Crystal record: BaTiNiAs2 (I-4m2)

The starting structure is a calculated one from the Alexandria database (agm005017507).

Our DFT code relaxed the cell in r2SCAN, with our DFT code's soft PAW datasets, plane waves to 500 eV, Gaussian smearing of 0.02 eV. That geometry also served for the hybrid HSE06 (our DFT code) and PBEsol+SOC (VASP). A copy was also relaxed with PBEsol (our DFT code).

Computing times, on virtual CPUs of a shared AMD EPYC server
Method | k-points | One run
r2SCAN (our DFT code) | 6×6×6 | 46 s on 1 CPU
r2SCAN (VASP) | 6×6×6 | not given
PBEsol (our DFT code) | 6×6×6 | 30 s on 1 CPU
PBEsol+SOC (VASP) | 6×6×6 | not given
r2SCAN+rVV10 (our DFT code) | 6×6×6 | 33 s on 1 CPU
MS1 (VASP) | 6×6×6 | not given
HSE06 (our DFT code) | 4×4×4 | 85 s on 1 CPU
HSE06 (VASP) | 4×4×4 | not given
One run is the wall time to compute the 5-atom cell from scratch, at fixed geometry with those k-points, plus any analysis of its bands, orbitals and charges, which differs between methods. Semilocal runs correct the energies, forces and stresses of HSE06 (our DFT code) for a coarse k-mesh, and a single run's time leaves them out.

The properties listed below are for a state with no moment on Ni. The HSE06 k-mesh is coarse, which can put its gap about 0.1 eV off.

Property | Method and value
Band gap (eV) | r2SCAN gives 0.09, HSE06 gives 0.41, PBEsol gives 0.00, PBEsol+SOC gives 0.00
Formation energy (eV/atom) | r2SCAN gives −1.055, PBEsol gives −0.938
Volume per atom (Å³) | r2SCAN gives 21.77, PBEsol gives 20.89
Harmonic-mean electron mass (m_e) | HSE06 gives 0.294

PBEsol+DMFT in the program w2dynamics has no result, as it moved more charge than its fixed density allows.

At 0 K, the machine-learned potential PET-OMat-S finds no imaginary vibration in a supercell of 20 atoms.

The crystal is tetragonal, I-4m2 (No. 119), with a = 4.020 Å, c = 13.469 Å. Its sites are Ti 2d (1/2, 0, 1/4); Ni 2c (0, 1/2, 1/4); As 4e (0, 0, 0.3561); Ba 2a (0, 0, 0).